Monoclinic Sr4V2BiO9 from first principles

The starting structure is that of Sr4Fe2TlO9 (Fmm2), with Fe replaced by V, and Tl replaced by Bi.

VASP relaxed the atoms and the lattice in PBE+U, with PBE PAW potentials (O, V_pv, Sr_sv, Bi), a 520 eV cutoff, Gaussian smearing of 0.05 eV, U = 3.25 eV on V d and 6×6×6 k-points along the computed cell's own vectors. r2SCAN was run once at that geometry, with no U, from the same starting spins. The spins are collinear and spin–orbit coupling is left out, so no moment has an orbital part. An atom's moment is the part within a sphere round it, so the atoms' moments needn't add up to the cell's. In a test, such moments on V to Ni lay typically 0.2 to 0.4 μB from measured ordered moments. In a test, a search of spin orders like the one below ended with antiparallel spins for three in four known antiferromagnets, and with parallel ones for seven in eight ferromagnets.

Computing times, on virtual CPUs of a shared Intel Xeon server
Method | k-points | Work | Runs | Total CPU time
PBE+U (VASP) | 6×6×6 | 1 cell of 16 atoms, relaxed | 20 | 50 h
r2SCAN (VASP) | 6×6×6 | 1 cell of 16 atoms, fixed geometry | 1 | 3.5 h
A total includes any relaxation, mostly from another method's geometry, and further runs for band edges, spin states, other properties or references, whose cells and meshes can differ.

In a metal, r2SCAN tends to overstate moments. The PBE+U formation energy is against the pure elements, each relaxed by the same method but with no U on V. It includes the fitted corrections of Wang et al. (2021) that the Materials Project uses: −0.687 eV for each O and −1.700 eV for each V. In a test on known compounds, such values lay typically 0.05 eV per atom from measured enthalpies, and over 0.18 in one case of ten. It doesn't show whether the crystal is stable against other compounds.

The crystal is monoclinic (Cm). Its 16-atom cell in JSON:
{"lattice_angstrom": [[-2.7553, 0.0, -2.7958], [2.7117, 0.0, -2.7524], [-2.7335, -15.2326, -0.0217]], "species": ["O", "O", "O", "O", "O", "O", "O", "O", "O", "V", "V", "Sr", "Sr", "Sr", "Sr", "Bi"], "fractional": [[0.0789, 0.9165, 0.8462], [0.9246, 0.0708, 0.1548], [0.6484, 0.8506, 0.7106], [0.1486, 0.3505, 0.7109], [0.3585, 0.1405, 0.2904], [0.859, 0.6401, 0.2901], [0.215, 0.7832, 0.5765], [0.791, 0.2072, 0.4245], [0.5068, 0.6557, 0.0005], [0.1503, 0.8491, 0.707], [0.8569, 0.1426, 0.294], [0.5897, 0.4177, 0.8299], [0.4191, 0.5883, 0.1711], [0.7097, 0.2891, 0.5879], [0.2971, 0.7017, 0.4131], [0.0034, 0.966, 0.0005]]}

Spin moments in μB, in the same order of atoms:
PBE+U: 0.00 0.00 −0.02 −0.04 −0.02 −0.04 0.00 0.00 0.00 1.24 1.24 0.00 0.00 0.00 0.00 0.00
r2SCAN: 0.01 0.01 −0.06 −0.06 −0.06 −0.06 0.03 0.03 0.00 1.24 1.24 0.00 0.00 0.00 0.00 −0.01

Net spin moment of the 16-atom cell: PBE+U gives 2.51 μB, r2SCAN gives 2.51 μB
Formation energy: PBE+U gives −2.765 eV/atom
Volume: PBE+U gives 14.44 Å³ per atom

In PBE+U the state given has parallel spins, and no gap or one of under 0.1 eV. Its spins started with sizes of 3 μB on V. The crystal was first relaxed from a start with parallel spins, and one other pattern of signs was then tried at that geometry. The first state was taken further. The other had antiparallel spins that cancel, and lay within 1 meV per atom of V of it, above or below. So small a difference leaves the true order open. While the symmetry was kept, the lowest of these states had partly filled d levels and no gap. So it was relaxed again with no symmetry, which lets the d orbitals fill otherwise. That lowered it by 20 meV per atom, and gave the structure and values here. The orders weren't compared again. Any distortions of under 0.02 Å were then averaged out. The crystal started in the space group Fmm2 and ended in Cm. That change may belong to this one state at 0 K, and need not be seen in a sample.